Relaxed structures: In2GaAl2P5

One point defect at a time was put into In2GaAl2P5: In-on-Al antisite (site 1 of 2); P vacancy (next to 2 Al and 2 Ga). The perfect cell has 30 atoms. Its lattice was held, and the atoms relaxed.

A neutral In-on-Al antisite (site 1 of 2) in In2GaAl2P5 (Cm), 30-atom cell, relaxed in PBE (VASP):
30
Lattice="4.6761 4.7309 -6.0225 4.6761 4.7309 6.0225 2.7097 -9.4617 0" pbc="T T T"
P 5.895 -4.214 -4.001
Al 5.357 -1.898 -4.038
P 7.319 -0.505 -4.016
Al 6.763 1.824 -3.998
P 3.997 -1.503 -2.126
Ga 8.644 -0.874 -2.021
In 3.367 0.974 -2.019
P 5.551 2.301 -2.001
In 4.673 4.704 -2.017
P 6.64 6.325 -1.989
Ga 3.928 -5.673 0
P 5.906 -4.373 0
P 0.904 -2.406 0
In 5.356 -1.897 0
P 7.429 -0.409 0
In 12.01 -0.029 0
P 1.945 1.537 0
Al 6.798 1.878 0
P 8.763 3.228 0
In 8.09 5.703 0
Ga 8.644 -0.874 2.021
In 3.367 0.974 2.019
P 5.551 2.301 2.001
In 4.673 4.704 2.017
P 6.64 6.325 1.989
P 3.997 -1.503 2.126
P 5.895 -4.214 4.001
Al 5.357 -1.898 4.038
P 7.319 -0.505 4.016
Al 6.763 1.824 3.998

A neutral P vacancy (next to 2 Al and 2 Ga) in In2GaAl2P5 (Cm), 30-atom cell, spin-polarized, relaxed in PBE (VASP):
29
Lattice="4.6761 4.7309 -6.0225 4.6761 4.7309 6.0225 2.7097 -9.4617 0" pbc="T T T"
P 5.888 -4.241 -3.992
Al 5.41 -1.916 -4.028
P 7.33 -0.482 -4.025
Al 6.764 1.835 -4.016
P 4.065 -1.489 -2.048
In 3.398 1.039 -2.046
In 4.727 4.7 -2.013
P 6.609 6.431 -1.968
Ga 8.462 -0.706 -1.87
P 5.654 2.261 -1.935
Ga 3.936 -5.652 0
P 5.918 -4.278 0
P 0.872 -2.401 0
Al 5.045 -2.116 0
In 12.014 0.005 0
Al 7.021 1.515 0
P 1.98 1.565 0
P 8.783 3.159 0
In 8.044 5.666 0
Ga 8.462 -0.706 1.87
P 5.654 2.261 1.935
P 4.065 -1.489 2.048
In 3.398 1.039 2.046
In 4.727 4.7 2.013
P 6.609 6.431 1.968
P 5.888 -4.241 3.992
Al 5.41 -1.916 4.028
P 7.33 -0.482 4.025
Al 6.764 1.835 4.016
